Relaxed structures: YNi2GeP

One point defect at a time was put into YNi2GeP: Y-on-Ni antisite; Ge vacancy; P interstitial. The perfect cell has 25 atoms. Its lattice was held, and the atoms relaxed.

YNi2GeP (I4mm), relaxed in PBEsol:
{"group": "I4mm", "cell": {"a": 3.903, "c": 9.578}, "sites": [["Ge", "2a", 0, 0, 0.3746], ["Ni", "4b", 0, 0.5, 0.2406], ["P", "2a", 0, 0, 0.6271], ["Y", "2a", 0, 0, 0.0003]]}

A neutral Y-on-Ni antisite in YNi2GeP (I4mm), 25-atom cell, relaxed in r2SCAN:
25
Lattice="1.9669 -5.9008 -4.8062 -1.9669 5.9008 -4.8062 5.9008 1.9669 -4.8062" pbc="T T T"
Ni 3.913 1.98 -12.076
Ni 5.77 0.009 -12.034
Y 3.948 0.08 -9.755
Y 0 0 -9.607
Y 3.915 3.894 -9.544
P 6.235 -1.979 -8.516
P 2.042 1.949 -8.302
P 1.892 5.919 -8.302
Y 3.934 -1.967 -7.436
Ni 5.904 -0.001 -7.363
Ni 1.988 -0.013 -7.27
Ni 3.997 1.929 -7.276
Ni 1.967 3.934 -7.286
Ni 0.131 1.958 -7.228
Ge -0.012 3.944 -6.062
Ge 3.946 3.924 -6.062
Ge 0 0 -5.999
Ge 3.88 -4.027 -5.838
Ge 3.988 0.093 -5.838
Y 1.953 1.887 -4.948
Y 1.986 -1.927 -4.738
P -0.335 3.945 -3.71
P 0 0 -3.611
Ni -0.004 1.968 -2.557
Ni 1.904 0.038 -2.469

A neutral Y-on-Ni antisite in YNi2GeP (I4mm), 25-atom cell, relaxed in PBEsol:
25
Lattice="1.9513 -5.8539 -4.789 -1.9513 5.8539 -4.789 5.8539 1.9513 -4.789" pbc="T T T"
Ni 5.726 0.008 -11.991
Ni 3.884 1.966 -12.035
Y 3.916 0.075 -9.705
Y 0 0 -9.567
Y 3.883 3.866 -9.518
P 6.185 -1.963 -8.485
P 2.025 1.934 -8.28
P 1.878 5.871 -8.28
Y 3.903 -1.951 -7.407
Ni 5.864 -0.005 -7.338
Ni 3.965 1.916 -7.256
Ni 1.951 3.903 -7.269
Ni 1.97 -0.015 -7.246
Ni 0.128 1.943 -7.202
Ge 0 0 -5.971
Ge -0.008 3.916 -6.03
Ge 3.91 3.889 -6.03
Ge 3.847 -3.999 -5.821
Ge 3.958 0.096 -5.821
Y 1.938 1.877 -4.916
Y 1.971 -1.915 -4.728
P -0.331 3.915 -3.696
P 0 0 -3.603
Ni 1.888 0.035 -2.467
Ni -0.01 1.956 -2.549

A neutral Ge vacancy in YNi2GeP (I4mm), 25-atom cell, relaxed in r2SCAN:
{"group": "I4", "cell": {"a": 8.796, "c": 9.612}, "sites": [["Ge", "8c", 0.1034, 0.6981, 0.3267], ["Ni", "4b", 0, 0.5, 0.4605], ["Ni", "8c", 0.0978, 0.195, 0.9599], ["Ni", "8c", 0.0982, 0.2015, 0.458], ["P", "2a", 0, 0, 0.5755], ["P", "8c", 0.0991, 0.7021, 0.0698], ["Y", "2a", 0, 0, 0.2007], ["Y", "8c", 0.0983, 0.7062, 0.7009]]}

A neutral Ge vacancy in YNi2GeP (I4mm), 25-atom cell, relaxed in PBEsol:
{"group": "I4", "cell": {"a": 8.727, "c": 9.578}, "sites": [["Ge", "8c", 0.1037, 0.6983, 0.326], ["Ni", "4b", 0, 0.5, 0.461], ["Ni", "8c", 0.0965, 0.1928, 0.9582], ["Ni", "8c", 0.0978, 0.2011, 0.4591], ["P", "2a", 0, 0, 0.5779], ["P", "8c", 0.0992, 0.7025, 0.071], ["Y", "2a", 0, 0, 0.2008], ["Y", "8c", 0.0987, 0.7053, 0.7003]]}

A neutral P interstitial in YNi2GeP (I4mm), 25-atom cell, relaxed in r2SCAN:
26
Lattice="1.9669 -5.9008 -4.8062 -1.9669 5.9008 -4.8062 5.9008 1.9669 -4.8062" pbc="T T T"
Ni 5.988 0.094 -12.133
Ni 4.041 1.857 -12.113
Ge 5.883 1.925 -10.68
Y 3.817 -0.154 -9.747
Y 4.023 3.844 -9.443
P 5.864 -2.2 -8.505
P 1.967 -1.817 -8.505
P 1.742 1.934 -8.457
P 2.156 5.85 -8.457
P 5.231 1.153 -8.102
Ni 3.916 -2.008 -7.381
Ni 1.949 3.892 -7.365
Ni 1.824 0.027 -7.307
Ni -0.122 1.79 -7.327
Ni 3.483 1.907 -7.21
Ni 1.992 -3.442 -7.082
Ni 5.84 -0.575 -7.082
Ge -0.045 3.848 -6.119
Ge 3.943 3.937 -6.119
Ge 3.996 -3.903 -6.024
Ge 3.836 -0.114 -6.024
Y 5.883 1.925 -5
Y 2.048 2.037 -4.941
Y 1.842 -1.961 -4.637
P 0.634 0.731 -3.296
Ni 2.382 -0.023 -2.404

A neutral P interstitial in YNi2GeP (I4mm), 25-atom cell, relaxed in PBEsol:
26
Lattice="1.9513 -5.8539 -4.789 -1.9513 5.8539 -4.789 5.8539 1.9513 -4.789" pbc="T T T"
Ni 5.924 0.103 -12.089
Ni 4.011 1.849 -12.068
Ge 5.836 1.91 -10.606
Y 3.776 -0.146 -9.711
Y 3.989 3.822 -9.404
P 5.827 -2.181 -8.488
P 1.942 -1.804 -8.488
P 1.739 1.914 -8.438
P 2.128 5.809 -8.438
P 5.208 1.118 -8.076
Ni 3.885 -1.993 -7.384
Ni 1.807 0.019 -7.279
Ni -0.105 1.766 -7.3
Ni 1.934 3.861 -7.348
Ni 3.469 1.892 -7.189
Ni 1.965 -3.394 -7.039
Ni 5.804 -0.591 -7.039
Ge -0.033 3.81 -6.09
Ge 3.9 3.913 -6.09
Ge 3.97 -3.866 -6.006
Ge 3.8 -0.119 -6.006
Y 5.836 1.91 -4.98
Y 2.043 2.015 -4.922
Y 1.83 -1.953 -4.615
P 0.61 0.751 -3.287
Ni 2.35 -0.024 -2.4
